Relaxed structures: Mg3Zn2O5

In Mg3Zn2O5, every O atom was replaced by S or Se. Each began in the structure of Mg3Zn2O5, and the atoms and the lattice relaxed within its symmetry.

Mg3Zn2O5 (R-3m), relaxed in HSE06 (our DFT code):
{"group": "R-3m", "cell": {"a": 2.995, "c": 36.57}, "sites": [["Mg", "3a", 0, 0, 0], ["Mg", "6c", 0, 0, 0.1998], ["O", "3b", 0, 0, 0.5], ["O", "6c", 0, 0, 0.1011], ["O", "6c", 0, 0, 0.3009], ["Zn", "6c", 0, 0, 0.4001]]}

Mg3Zn2O5 (R-3m), relaxed in LDA (SIESTA):
{"group": "R-3m", "cell": {"a": 2.972, "c": 36.142}, "sites": [["Mg", "3a", 0, 0, 0], ["Mg", "6c", 0, 0, 0.2001], ["O", "3b", 0, 0, 0.5], ["O", "6c", 0, 0, 0.1007], ["O", "6c", 0, 0, 0.3007], ["Zn", "6c", 0, 0, 0.4]]}

Mg3Zn2S5 (R-3m), relaxed in HSE06 (our DFT code):
{"group": "R-3m", "cell": {"a": 3.644, "c": 44.535}, "sites": [["Mg", "3a", 0, 0, 0], ["Mg", "6c", 0, 0, 0.2004], ["S", "3b", 0, 0, 0.5], ["S", "6c", 0, 0, 0.0988], ["S", "6c", 0, 0, 0.2993], ["Zn", "6c", 0, 0, 0.3998]]}

Mg3Zn2S5 (R-3m), relaxed in PBEsol (our DFT code):
{"group": "R-3m", "cell": {"a": 3.622, "c": 44.275}, "sites": [["Mg", "3a", 0, 0, 0], ["Mg", "6c", 0, 0, 0.2006], ["S", "3b", 0, 0, 0.5], ["S", "6c", 0, 0, 0.0983], ["S", "6c", 0, 0, 0.2989], ["Zn", "6c", 0, 0, 0.3997]]}

Mg3Zn2S5 (R-3m), relaxed in r2SCAN (our DFT code):
{"group": "R-3m", "cell": {"a": 3.644, "c": 44.534}, "sites": [["Mg", "3a", 0, 0, 0], ["Mg", "6c", 0, 0, 0.2005], ["S", "3b", 0, 0, 0.5], ["S", "6c", 0, 0, 0.0986], ["S", "6c", 0, 0, 0.2992], ["Zn", "6c", 0, 0, 0.3997]]}

Mg3Zn2S5 (R-3m), relaxed in LDA (SIESTA):
{"group": "R-3m", "cell": {"a": 3.603, "c": 44.041}, "sites": [["Mg", "3a", 0, 0, 0], ["Mg", "6c", 0, 0, 0.2006], ["S", "3b", 0, 0, 0.5], ["S", "6c", 0, 0, 0.0982], ["S", "6c", 0, 0, 0.2989], ["Zn", "6c", 0, 0, 0.3996]]}

Mg3Zn2Se5 (R-3m), relaxed in PBEsol (our DFT code):
{"group": "R-3m", "cell": {"a": 3.805, "c": 46.611}, "sites": [["Mg", "3a", 0, 0, 0], ["Mg", "6c", 0, 0, 0.2006], ["Se", "3b", 0, 0, 0.5], ["Se", "6c", 0, 0, 0.0981], ["Se", "6c", 0, 0, 0.2987], ["Zn", "6c", 0, 0, 0.3997]]}

Mg3Zn2Se5 (R-3m), relaxed in MS0 (VASP):
{"group": "R-3m", "cell": {"a": 3.826, "c": 46.868}, "sites": [["Mg", "3a", 0, 0, 0], ["Mg", "6c", 0, 0, 0.2004], ["Se", "3b", 0, 0, 0.5], ["Se", "6c", 0, 0, 0.0987], ["Se", "6c", 0, 0, 0.299], ["Zn", "6c", 0, 0, 0.3999]]}

Mg3Zn2Se5 (R-3m), relaxed in LDA (SIESTA):
{"group": "R-3m", "cell": {"a": 3.792, "c": 46.474}, "sites": [["Mg", "3a", 0, 0, 0], ["Mg", "6c", 0, 0, 0.2006], ["Se", "3b", 0, 0, 0.5], ["Se", "6c", 0, 0, 0.0981], ["Se", "6c", 0, 0, 0.2988], ["Zn", "6c", 0, 0, 0.3997]]}
